Relaxed structures: Li2CoTiO4

The amount of Ni in Li2CoTiO4 was varied, by putting it in place of one Li atom in cells of 48, 32 and 16 atoms. In each cell the atoms and the lattice relaxed.

Ni substituting for Li in Li2CoTiO4 (C2/m), 8.33% Ni, spin-polarized, relaxed in PBE:
48
Lattice="-4.0698 4.4129 -5.0327 -4.0698 -4.4129 -5.0327 -5.8463 4.4129 5.0401" pbc="T T T"
O -7.347 1.474 -8.082
Ti -8.535 0 -7.562
O -9.845 1.456 -6.997
Li -6.336 -1.472 -6.205
Li -6.336 1.472 -6.205
Li -11.29 2.933 -6.212
O -7.733 0 -5.757
O -7.733 2.937 -5.744
Co -4.079 -2.934 -5.02
Co -4.088 0 -5.017
Co -9.005 1.482 -5.008
Co -4.079 2.934 -5.02
O -5.373 -1.475 -4.306
O -5.373 1.475 -4.306
O -10.337 2.951 -4.32
O -5.356 4.413 -4.329
Li -6.748 2.945 -3.867
Li -6.771 0 -3.848
Li -11.723 4.413 -3.843
O -3.291 0 -3.039
O -8.24 1.458 -3.04
O -3.277 2.939 -3.049
O -8.215 4.413 -3.045
Ti -9.508 2.93 -2.57
Ti -9.508 5.896 -2.57
Ti -4.529 -1.461 -2.508
Ti -4.529 1.461 -2.508
Ti -9.438 0 -2.436
O -5.763 0 -1.974
O -10.706 1.478 -1.981
O -5.775 2.956 -1.964
O -10.698 4.413 -1.978
Li -2.272 0 -1.173
Li -7.22 1.48 -1.179
Ni -7.177 4.413 -1.19
O -8.613 0 -0.706
O -3.663 1.476 -0.711
O -8.605 2.97 -0.716
O -8.605 5.856 -0.716
Co -4.936 0 -0.014
Co -4.935 2.931 0.025
O -6.267 1.462 0.712
O -6.257 4.413 0.66
Li -2.678 1.468 1.166
Li -7.665 2.948 1.212
Li -7.665 5.878 1.212
O -4.17 2.955 1.993
O -6.636 2.935 3.052

Ni substituting for Li in Li2CoTiO4 (C2/m), 12.5% Ni, spin-polarized, relaxed in PBE:
32
Lattice="-4.9655 -4.4113 -0.0006 -4.0818 1.4723 -5.0123 0.8951 -5.8926 -5.0201" pbc="T T T"
Li -5.92 -5.871 -8.835
O -7.355 -7.36 -8.055
Ti -3.59 -4.426 -7.577
Ti -3.676 -7.35 -7.478
Ti -3.639 -1.472 -7.485
O -4.855 -8.836 -7.01
O -4.856 -5.911 -6.974
O -4.894 -2.936 -6.967
Li -6.345 -7.353 -6.165
Li -1.377 -5.875 -6.205
Li -6.372 -4.416 -6.199
O -2.755 -7.406 -5.758
O -2.754 -4.434 -5.732
O -7.727 -2.886 -5.744
O -2.809 -1.473 -5.725
Co -4.106 -8.921 -4.998
Co -4.088 -5.796 -4.973
Co -4.051 -3.065 -4.99
Co -4.055 0.111 -4.962
O -5.34 -1.47 -4.358
O -5.317 -7.361 -4.315
O -0.478 -5.904 -4.286
O -5.479 -4.411 -4.324
Li -1.771 -4.423 -3.856
Li -1.849 -1.489 -3.87
Li -6.775 -2.928 -3.811
O -3.273 -5.884 -3.04
O -3.253 -2.947 -3.038
O -3.282 0.007 -3.029
Ti -4.518 -4.413 -2.641
O -0.797 -1.466 -1.961
Ni -2.187 -2.949 -1.183

Ni substituting for Li in Li2CoTiO4 (C2/m), 25% Ni, spin-polarized, relaxed in PBE:
16
Lattice="-4.9837 1.4448 0.0011 0.0358 5.8996 -0.0136 0.8779 -2.9326 -4.9823" pbc="T T T"
Co 0.895 1.363 -4.954
Co -4.044 0.13 -4.938
O -0.522 0.002 -4.296
O -0.352 2.967 -4.316
Li -1.897 -1.473 -3.802
Li -1.763 1.516 -3.834
O -3.28 -0.05 -3.01
O -3.283 2.924 -3.018
Ti -4.473 1.445 -2.634
Ti 0.379 2.948 -2.429
O -0.788 4.437 -1.973
O -0.808 1.475 -1.936
Ni -2.192 0.033 -1.161
Li -2.323 2.894 -1.155
O -3.715 1.403 -0.726
O -3.552 4.446 -0.746
